Relaxed structures: Mg5MnS6

In Mg5MnS6, one Mn atom in 4 was replaced by Fe or Bi. All runs used one cell of 48 atoms, in which the atoms and the lattice relaxed.

Mg5MnS6 (C2/m), spin-polarized, relaxed in r2SCAN:
{"group": "C2/m", "cell": {"a": 6.372, "b": 11.037, "c": 6.371, "beta": 109.47}, "sites": [["Mg", "2a", 0, 0, 0], ["Mg", "4g", 0, 0.3337, 0], ["Mg", "4h", 0, 0.1668, 0.5], ["Mn", "2d", 0, 0.5, 0.5], ["S", "4i", 0.2499, 0, 0.7499], ["S", "8j", 0.25, 0.3333, 0.7499]]}

Fe substituting for Mn in Mg5MnS6 (C2/m), 1 in 4, spin-polarized, relaxed in r2SCAN:
{"group": "C2/m", "cell": {"a": 16.001, "b": 11.03, "c": 12.19, "beta": 128.49}, "sites": [["Fe", "2a", 0, 0, 0], ["Mg", "4g", 0, 0.3323, 0], ["Mg", "4h", 0, 0.1667, 0.5], ["Mg", "4i", 0.1247, 0, 0.3735], ["Mg", "4i", 0.1251, 0.5, 0.8752], ["Mg", "8j", 0.1243, 0.1665, 0.8747], ["Mg", "8j", 0.1248, 0.3334, 0.3742], ["Mg", "8j", 0.2496, 0.1671, 0.2503], ["Mn", "2d", 0, 0.5, 0.5], ["Mn", "4i", 0.2499, 0, 0.7497], ["S", "4i", 0.0624, 0, 0.6874], ["S", "4i", 0.0626, 0.5, 0.1873], ["S", "4i", 0.1831, 0, 0.0612], ["S", "4i", 0.1872, 0.5, 0.5622], ["S", "8j", 0.0621, 0.1658, 0.1861], ["S", "8j", 0.0631, 0.3337, 0.6881], ["S", "8j", 0.1873, 0.1668, 0.5623], ["S", "8j", 0.188, 0.3338, 0.0623]]}

Fe substituting for Mn in Mg5MnS6 (C2/m), 1 in 4, spin-polarized, relaxed in PBEsol:
{"group": "C2/m", "cell": {"a": 15.911, "b": 10.946, "c": 12.106, "beta": 128.5}, "sites": [["Fe", "2d", 0, 0.5, 0.5], ["Mg", "4g", 0, 0.3332, 0], ["Mg", "4h", 0, 0.167, 0.5], ["Mg", "4i", 0.1253, 0.5, 0.8754], ["Mg", "4i", 0.126, 0, 0.3754], ["Mg", "8j", 0.1247, 0.167, 0.8745], ["Mg", "8j", 0.125, 0.3338, 0.3757], ["Mg", "8j", 0.2495, 0.3338, 0.7492], ["Mn", "2a", 0, 0, 0], ["Mn", "4i", 0.2499, 0.5, 0.25], ["S", "4i", 0.0638, 0.5, 0.1876], ["S", "4i", 0.0638, 0, 0.6879], ["S", "4i", 0.1839, 0.5, 0.5613], ["S", "4i", 0.1858, 0, 0.0619], ["S", "8j", 0.0611, 0.3374, 0.6835], ["S", "8j", 0.0621, 0.1657, 0.1867], ["S", "8j", 0.188, 0.1652, 0.5638], ["S", "8j", 0.1882, 0.3341, 0.0636]]}

Bi substituting for Mn in Mg5MnS6 (C2/m), 1 in 4, spin-polarized, relaxed in r2SCAN:
{"group": "C2/m", "cell": {"a": 16.116, "b": 11.198, "c": 12.273, "beta": 128.59}, "sites": [["Bi", "2a", 0, 0, 0], ["Mg", "4g", 0, 0.3371, 0], ["Mg", "4h", 0, 0.1662, 0.5], ["Mg", "4i", 0.1196, 0.5, 0.8724], ["Mg", "4i", 0.1227, 0, 0.3734], ["Mg", "8j", 0.1253, 0.1695, 0.872], ["Mg", "8j", 0.128, 0.3392, 0.3821], ["Mg", "8j", 0.2487, 0.3296, 0.748], ["Mn", "2d", 0, 0.5, 0.5], ["Mn", "4i", 0.2498, 0, 0.7498], ["S", "4i", 0.0631, 0, 0.6895], ["S", "4i", 0.0638, 0.5, 0.188], ["S", "4i", 0.1913, 0.5, 0.5671], ["S", "4i", 0.196, 0, 0.0646], ["S", "8j", 0.0624, 0.3349, 0.6852], ["S", "8j", 0.0662, 0.1826, 0.2001], ["S", "8j", 0.1859, 0.165, 0.5624], ["S", "8j", 0.187, 0.3326, 0.0621]]}

Bi substituting for Mn in Mg5MnS6 (C2/m), 1 in 4, spin-polarized, relaxed in PBEsol:
{"group": "C2/m", "cell": {"a": 16.031, "b": 11.029, "c": 12.201, "beta": 128.53}, "sites": [["Bi", "2d", 0, 0.5, 0.5], ["Mg", "4g", 0, 0.3339, 0], ["Mg", "4h", 0, 0.1618, 0.5], ["Mg", "4i", 0.1174, 0, 0.3715], ["Mg", "4i", 0.1254, 0.5, 0.8805], ["Mg", "8j", 0.127, 0.3301, 0.3718], ["Mg", "8j", 0.1283, 0.162, 0.8834], ["Mg", "8j", 0.2461, 0.1703, 0.2472], ["Mn", "2a", 0, 0, 0], ["Mn", "4i", 0.2496, 0.5, 0.2513], ["S", "4i", 0.0638, 0.5, 0.1889], ["S", "4i", 0.0663, 0, 0.6904], ["S", "4i", 0.19, 0, 0.0676], ["S", "4i", 0.1961, 0.5, 0.5645], ["S", "8j", 0.0607, 0.1649, 0.1846], ["S", "8j", 0.0653, 0.3255, 0.6962], ["S", "8j", 0.1861, 0.1668, 0.5622], ["S", "8j", 0.1876, 0.3347, 0.0642]]}
